Computed properties of Au2Ag2In (C2/m)

This crystal was derived from Au2Cu2In (C2/m) by replacing Cu by Ag.

The geometry is from r2SCAN (our DFT code, 500 eV cutoff) under symmetry constraints. Values from PBEsol (our DFT code) follow a separate relaxation.

Computing times, on virtual CPUs of a shared AMD EPYC server
Method | k-points | One run
r2SCAN (our DFT code) | 11×11×8 | 2 min on 1 CPU
PBEsol (our DFT code) | 11×11×8 | 64 s on 1 CPU
r2SCAN+SOC (our DFT code) | 11×11×8 | 82 s on 4 CPUs
rMS-RPBEl (VASP) | 11×11×8 | not given
HSE06 (our DFT code) | 9×9×7 | 48 s on 8 CPUs
One run is the wall time to compute the 5-atom cell from scratch, at fixed geometry with those k-points, plus any analysis of its bands, orbitals and charges, which differs between methods.

The plasma energy is the unscreened one, from the bands' slopes on the Fermi surface, which was sampled on a fine grid of its own, and not on the k-mesh. It is not the plasmon's energy, which is shifted by transitions between bands. Among metals that have been measured, Drude fits to optical data mostly come within 10% of such values for simple and noble metals. They are up to about 40% lower for transition metals and their compounds, and lower still for strongly correlated ones. The mean over directions is a root mean square. Spin-orbit coupling can matter with Au: in tests on metals with 5d elements, it lowered the plasma energy by 5% typically and 17% at most. The resistivity is only the part that phonons cause in a perfect, ordered crystal, by the Boltzmann equation with harmonic phonons and no thermal expansion. In tests, half of 74 compounds measured 1.1 to 2 times r2SCAN's value, or 1.2 to 2.1 times PBEsol's, in part from their defects. A quarter measured more, carbides often several times as much, and a few about a third less than was computed. Spin-orbit coupling is left out, and can matter with Au: in tests with Ta, W, Re, Ir and Pt, leaving it out put the resistivity 4 to 36% low. The mean over directions is the inverse of the mean conductivity, and is near a polycrystal's value.

The crystal is monoclinic (C2/m). Its primitive cell in JSON:
{"lattice_angstrom": [[4.745, -2.0802, -0.5051], [4.745, 2.0802, -0.5051], [-4.4111, 0.0, 5.0673]], "species": ["Ag", "Ag", "In", "Au", "Au"], "fractional": [[0.3978, 0.3978, 0.2025], [0.6022, 0.6022, 0.7975], [0.0, 0.0, 0.0], [0.2004, 0.2004, 0.6021], [0.7996, 0.7996, 0.3979]]}

Method | Formation energy (eV/atom) | Volume per atom (Å³) | Resistivity from phonons at 300 K (mean over directions), in μΩ cm | Drude plasma energy (mean over directions), in eV
r2SCAN | −0.128 | 18.15 | 6.61 | 8.18
PBEsol | −0.123 | 17.59 | 5.83 | 8.05

It has no band gap in r2SCAN. It has none in HSE06 either.

At 0 K, r2SCAN finds no imaginary vibration in a supercell of 160 atoms.